Crystal record: C9H7N3OSe (P-1)

C9H7N3OSe was derived from C9H7N3OS (P-1) by replacing S by Se.

Structure relaxed by HSE06+D3 in the program VASP. Relaxed separately: r2SCAN+D3(BJ) (our DFT code).

Computing times, on virtual CPUs of a shared AMD EPYC server
Method | k-points | One run
HSE06+D3 (VASP) | 3×3×2 | not given
r2SCAN+D3(BJ) (our DFT code) | 3×3×2 | 79 s on 1 CPU
r2SCAN+D3(BJ) (VASP) | 3×3×2 | not given
LC-ωPBE (VASP) | 2×2×1 | not given
One run is the wall time to compute the 42-atom cell from scratch, at fixed geometry with those k-points, plus any analysis of its bands, orbitals and charges, which differs between methods. Semilocal runs correct the energies, forces and stresses of HSE06+D3 (VASP) for a coarse k-mesh, and a single run's time leaves them out.

The formation energy's elemental references include diamond-cubic C. HSE06+D3 (VASP): In tests on layered crystals, this functional mostly had a layer's own lattice within 1%, but put the layers 2 to 3% too far apart. The HSE06+D3 k-mesh is coarse, which can put its gap about 0.05 eV off.

data_C9H7N3OSe
_symmetry_space_group_name_H-M 'P-1'
_symmetry_Int_Tables_number 2
_cell_length_a 6.615
_cell_length_b 8.335
_cell_length_c 9.245
_cell_angle_alpha 70.25
_cell_angle_beta 79.23
_cell_angle_gamma 74.13
loop_
_atom_site_label
_atom_site_fract_x
_atom_site_fract_y
_atom_site_fract_z
H1 0.3181 0.0836 0.1189
H2 0.1906 0.0122 0.0047
H3 0.4073 0.2054 0.4857
H4 0.0051 0.5809 0.3393
H5 0.2453 0.551 0.1054
H6 0.5944 0.6325 0.0634
H7 0.3156 0.2611 0.7409
C1 0.0045 0.1103 0.1696
C2 0.6565 0.136 0.2409
C3 0.7046 0.1971 0.3619
C4 0.5635 0.2272 0.4794
C5 0.6087 0.286 0.598
C6 0.1567 0.6161 0.3171
C7 0.2918 0.5984 0.1866
C8 0.4854 0.6424 0.1647
C9 0.4637 0.2991 0.7266
N1 0.1843 0.0707 0.0883
N2 0.8261 0.0845 0.1459
N3 0.2039 0.6723 0.422
O1 0.4745 0.1334 0.2295
Se1 0.0125 0.7866 0.6698

Method | Band gap (eV) | Formation energy (eV/atom) | Volume per atom (Å³)
HSE06+D3 | 2.99 | n/a | 10.93
r2SCAN+D3(BJ) | 2.21 | −0.107 | 10.58

In HSE06+D3 the gap is indirect; the conduction edge is mainly C p and N p. LC-ωPBE typically makes a semiconductor's gap 4.5 eV too wide. The hybrid LC-ωPBE in the program VASP disagrees on the band gap, giving 8.64 eV. M11-L in the program VASP has no result, as it failed a test of convergence. The machine-learned potential SevenNet-0+D3(BJ) has no result, as it relaxes the crystal to another structure.

At 0 K, rVV10 in our DFT code finds no imaginary vibration at the zone centre.